Relaxed structures: CdAs2

A uniaxial stress strained CdAs2 along [001]. Positive strain is tensile. The atoms and the rest of the lattice relaxed, so that the only stress is the imposed one.

CdAs2 (I4122), -1.6% uniaxial strain along [001], relaxed in HSE06 (our DFT code):
{"group": "I4_122", "cell": {"a": 8.109, "c": 4.632}, "sites": [["As", "8f", 0.0635, 0.25, 0.625], ["Cd", "4a", 0, 0, 0]]}

CdAs2 (I4122), -1.6% uniaxial strain along [001], relaxed in PBEsol (our DFT code):
{"group": "I4_122", "cell": {"a": 8.001, "c": 4.592}, "sites": [["As", "8f", 0.0592, 0.25, 0.625], ["Cd", "4a", 0, 0, 0]]}

CdAs2 (I4122), -1.6% uniaxial strain along [001], relaxed in r2SCAN (our DFT code):
{"group": "I4_122", "cell": {"a": 8.098, "c": 4.633}, "sites": [["As", "8f", 0.0625, 0.25, 0.625], ["Cd", "4a", 0, 0, 0]]}

CdAs2 (I4122), -1.6% uniaxial strain along [001], relaxed in LDA (VASP):
{"group": "I4_122", "cell": {"a": 7.925, "c": 4.554}, "sites": [["As", "8f", 0.0574, 0.25, 0.625], ["Cd", "4a", 0, 0, 0]]}

CdAs2 (I4122), -0.8% uniaxial strain along [001], relaxed in HSE06 (our DFT code):
{"group": "I4_122", "cell": {"a": 8.085, "c": 4.67}, "sites": [["As", "8f", 0.0633, 0.25, 0.625], ["Cd", "4a", 0, 0, 0]]}

CdAs2 (I4122), -0.8% uniaxial strain along [001], relaxed in PBEsol (our DFT code):
{"group": "I4_122", "cell": {"a": 7.975, "c": 4.629}, "sites": [["As", "8f", 0.0589, 0.25, 0.625], ["Cd", "4a", 0, 0, 0]]}

CdAs2 (I4122), -0.8% uniaxial strain along [001], relaxed in r2SCAN (our DFT code):
{"group": "I4_122", "cell": {"a": 8.074, "c": 4.671}, "sites": [["As", "8f", 0.0623, 0.25, 0.625], ["Cd", "4a", 0, 0, 0]]}

CdAs2 (I4122), -0.8% uniaxial strain along [001], relaxed in LDA (VASP):
{"group": "I4_122", "cell": {"a": 7.898, "c": 4.591}, "sites": [["As", "8f", 0.0571, 0.25, 0.625], ["Cd", "4a", 0, 0, 0]]}

CdAs2 (I4122), +0.8% uniaxial strain along [001], relaxed in HSE06 (our DFT code):
{"group": "I4_122", "cell": {"a": 8.038, "c": 4.745}, "sites": [["As", "8f", 0.0629, 0.25, 0.625], ["Cd", "4a", 0, 0, 0]]}

CdAs2 (I4122), +0.8% uniaxial strain along [001], relaxed in PBEsol (our DFT code):
{"group": "I4_122", "cell": {"a": 7.923, "c": 4.704}, "sites": [["As", "8f", 0.0583, 0.25, 0.625], ["Cd", "4a", 0, 0, 0]]}

CdAs2 (I4122), +0.8% uniaxial strain along [001], relaxed in r2SCAN (our DFT code):
{"group": "I4_122", "cell": {"a": 8.026, "c": 4.746}, "sites": [["As", "8f", 0.0618, 0.25, 0.625], ["Cd", "4a", 0, 0, 0]]}

CdAs2 (I4122), +0.8% uniaxial strain along [001], relaxed in LDA (VASP):
{"group": "I4_122", "cell": {"a": 7.846, "c": 4.665}, "sites": [["As", "8f", 0.0564, 0.25, 0.625], ["Cd", "4a", 0, 0, 0]]}

CdAs2 (I4122), +1.6% uniaxial strain along [001], relaxed in HSE06 (our DFT code):
{"group": "I4_122", "cell": {"a": 8.015, "c": 4.783}, "sites": [["As", "8f", 0.0626, 0.25, 0.625], ["Cd", "4a", 0, 0, 0]]}

CdAs2 (I4122), +1.6% uniaxial strain along [001], relaxed in PBEsol (our DFT code):
{"group": "I4_122", "cell": {"a": 7.898, "c": 4.741}, "sites": [["As", "8f", 0.058, 0.25, 0.625], ["Cd", "4a", 0, 0, 0]]}

CdAs2 (I4122), +1.6% uniaxial strain along [001], relaxed in r2SCAN (our DFT code):
{"group": "I4_122", "cell": {"a": 8.003, "c": 4.784}, "sites": [["As", "8f", 0.0616, 0.25, 0.625], ["Cd", "4a", 0, 0, 0]]}

CdAs2 (I4122), +1.6% uniaxial strain along [001], relaxed in LDA (VASP):
{"group": "I4_122", "cell": {"a": 7.82, "c": 4.702}, "sites": [["As", "8f", 0.0561, 0.25, 0.625], ["Cd", "4a", 0, 0, 0]]}

CdAs2 (I4122), +1.6% uniaxial strain along [001], other dimensions held, relaxed in HSE06 (our DFT code):
{"group": "I4_122", "cell": {"a": 8.061, "c": 4.783}, "sites": [["As", "8f", 0.0636, 0.25, 0.625], ["Cd", "4a", 0, 0, 0]]}

CdAs2 (I4122), +1.6% uniaxial strain along [001], other dimensions held, relaxed in PBEsol (our DFT code):
{"group": "I4_122", "cell": {"a": 7.949, "c": 4.741}, "sites": [["As", "8f", 0.0591, 0.25, 0.625], ["Cd", "4a", 0, 0, 0]]}

CdAs2 (I4122), +1.6% uniaxial strain along [001], other dimensions held, relaxed in r2SCAN (our DFT code):
{"group": "I4_122", "cell": {"a": 8.05, "c": 4.784}, "sites": [["As", "8f", 0.0626, 0.25, 0.625], ["Cd", "4a", 0, 0, 0]]}

CdAs2 (I4122), +1.6% uniaxial strain along [001], other dimensions held, relaxed in LDA (VASP):
{"group": "I4_122", "cell": {"a": 7.872, "c": 4.702}, "sites": [["As", "8f", 0.0572, 0.25, 0.625], ["Cd", "4a", 0, 0, 0]]}
